Relaxed structures: In2Al2PAs3

In In2Al2PAs3, every As atom was replaced by N or Sb. Each began in the structure of In2Al2PAs3, and the atoms and the lattice relaxed within its symmetry.

In2Al2PAs3 (P3m1), relaxed in LDA (our DFT code):
{"group": "P3m1", "cell": {"a": 4.071, "c": 13.433}, "sites": [["Al", "1b", "1/3", "2/3", 0.5117], ["Al", "1c", "2/3", "1/3", 0.7382], ["As", "1b", "1/3", "2/3", 0.1864], ["As", "1c", "2/3", "1/3", 0.4544], ["As", "1c", "2/3", "1/3", 0.9195], ["In", "1b", "1/3", "2/3", 0.9935], ["In", "1c", "2/3", "1/3", 0.2602], ["P", "1b", "1/3", "2/3", 0.688]]}

In2Al2PN3 (P3m1), relaxed in r2SCAN (our DFT code):
{"group": "P3m1", "cell": {"a": 3.5, "c": 11.568}, "sites": [["Al", "1b", "1/3", "2/3", 0.4819], ["Al", "1c", "2/3", "1/3", 0.7737], ["In", "1b", "1/3", "2/3", 0.9996], ["In", "1c", "2/3", "1/3", 0.2498], ["N", "1b", "1/3", "2/3", 0.1862], ["N", "1c", "2/3", "1/3", 0.4395], ["N", "1c", "2/3", "1/3", 0.9357], ["P", "1b", "1/3", "2/3", 0.6857]]}

In2Al2PN3 (P3m1), relaxed in PBEsol (VASP):
{"group": "P3m1", "cell": {"a": 3.486, "c": 11.602}, "sites": [["Al", "1b", "1/3", "2/3", 0.4802], ["Al", "1c", "2/3", "1/3", 0.7748], ["In", "1b", "1/3", "2/3", 0.0008], ["In", "1c", "2/3", "1/3", 0.2501], ["N", "1b", "1/3", "2/3", 0.1864], ["N", "1c", "2/3", "1/3", 0.4393], ["N", "1c", "2/3", "1/3", 0.9363], ["P", "1b", "1/3", "2/3", 0.6841]]}

In2Al2PSb3 (P3m1), relaxed in r2SCAN (our DFT code):
{"group": "P3m1", "cell": {"a": 4.362, "c": 14.459}, "sites": [["Al", "1b", "1/3", "2/3", 0.5217], ["Al", "1c", "2/3", "1/3", 0.7298], ["In", "1b", "1/3", "2/3", 0.9917], ["In", "1c", "2/3", "1/3", 0.2632], ["P", "1b", "1/3", "2/3", 0.687], ["Sb", "1b", "1/3", "2/3", 0.186], ["Sb", "1c", "2/3", "1/3", 0.4583], ["Sb", "1c", "2/3", "1/3", 0.9143]]}

In2Al2PSb3 (P3m1), relaxed in PBEsol (VASP):
{"group": "P3m1", "cell": {"a": 4.347, "c": 14.377}, "sites": [["Al", "1b", "1/3", "2/3", 0.5225], ["Al", "1c", "2/3", "1/3", 0.7278], ["In", "1b", "1/3", "2/3", 0.9914], ["In", "1c", "2/3", "1/3", 0.2636], ["P", "1b", "1/3", "2/3", 0.6883], ["Sb", "1b", "1/3", "2/3", 0.1859], ["Sb", "1c", "2/3", "1/3", 0.4587], ["Sb", "1c", "2/3", "1/3", 0.9138]]}

In2Al2PSb3 (P3m1), relaxed in LDA (our DFT code):
{"group": "P3m1", "cell": {"a": 4.306, "c": 14.245}, "sites": [["Al", "1b", "1/3", "2/3", 0.5218], ["Al", "1c", "2/3", "1/3", 0.7285], ["In", "1b", "1/3", "2/3", 0.9917], ["In", "1c", "2/3", "1/3", 0.2635], ["P", "1b", "1/3", "2/3", 0.6881], ["Sb", "1b", "1/3", "2/3", 0.186], ["Sb", "1c", "2/3", "1/3", 0.4583], ["Sb", "1c", "2/3", "1/3", 0.9142]]}

In2Al2PSb3 (P3m1), held on the lattice of In2Al2PAs3, relaxed in r2SCAN (our DFT code):
{"group": "P3m1", "cell": {"a": 4.115, "c": 13.598}, "sites": [["Al", "1b", "1/3", "2/3", 0.5244], ["Al", "1c", "2/3", "1/3", 0.7236], ["In", "1b", "1/3", "2/3", 0.9915], ["In", "1c", "2/3", "1/3", 0.2662], ["P", "1b", "1/3", "2/3", 0.692], ["Sb", "1b", "1/3", "2/3", 0.1847], ["Sb", "1c", "2/3", "1/3", 0.4604], ["Sb", "1c", "2/3", "1/3", 0.9093]]}

In2Al2PSb3 (P3m1), held on the lattice of In2Al2PAs3, relaxed in PBEsol (VASP):
{"group": "P3m1", "cell": {"a": 4.11, "c": 13.55}, "sites": [["Al", "1b", "1/3", "2/3", 0.5272], ["Al", "1c", "2/3", "1/3", 0.7185], ["In", "1b", "1/3", "2/3", 0.9905], ["In", "1c", "2/3", "1/3", 0.2673], ["P", "1b", "1/3", "2/3", 0.6955], ["Sb", "1b", "1/3", "2/3", 0.1843], ["Sb", "1c", "2/3", "1/3", 0.4619], ["Sb", "1c", "2/3", "1/3", 0.9068]]}
